Relaxed structures: Zn2Al3

Films of Zn2Al3 with (001) faces were cut to different thicknesses. Each has the bulk's composition, and bare surfaces. Indices refer to the conventional cell of the ordered crystal (C2/m). On the cubic axes of the simpler crystal in which Al and Zn aren't told apart, (001) is of the type {311}. The in-plane lattice was held at the bulk's, and all atoms relaxed.

The (001) surface of Zn2Al3 (C2/m), 6.0 Å film, relaxed in PBEsol (VASP):
5
Lattice="4.8499 -0.0003 0 -0.8103 2.6842 0 0 0 17.7925" pbc="T T F"
Al 1.089 1.793 6.514
Zn 3.55 1.072 7.631
Al 1.135 0.343 8.896
Zn 2.761 2.298 10.161
Al 0.371 1.577 11.279

The (001) surface of Zn2Al3 (C2/m), 11.9 Å film, relaxed in PBEsol (VASP):
10
Lattice="4.8499 -0.0003 0 -0.8103 2.6842 0 0 0 23.7574" pbc="T T F"
Al 0.984 1.761 6.513
Zn 3.431 1.036 7.586
Al 0.988 0.298 8.894
Zn 2.653 2.265 10.04
Al 0.27 1.546 11.285
Al 2.732 0.825 12.472
Zn 0.348 0.105 13.718
Al 2.013 2.072 14.864
Zn 4.421 1.335 16.171
Al 2.017 0.609 17.244

The (001) surface of Zn2Al3 (C2/m), 17.9 Å film, relaxed in PBEsol (VASP):
15
Lattice="4.8499 -0.0003 0 -0.8103 2.6842 0 0 0 29.7222" pbc="T T F"
Al 0.911 1.739 6.492
Zn 3.361 1.015 7.617
Al 0.942 0.284 8.879
Zn 2.606 2.251 10.034
Al 0.213 1.529 11.261
Al 2.673 0.807 12.458
Zn 0.25 0.076 13.67
Al 1.866 2.028 14.861
Zn 4.292 1.296 16.052
Al 1.869 0.564 17.264
Al 3.518 2.526 18.462
Zn 1.126 1.804 19.688
Al 3.6 1.087 20.843
Zn 1.181 0.356 22.106
Al 2.82 2.316 23.23
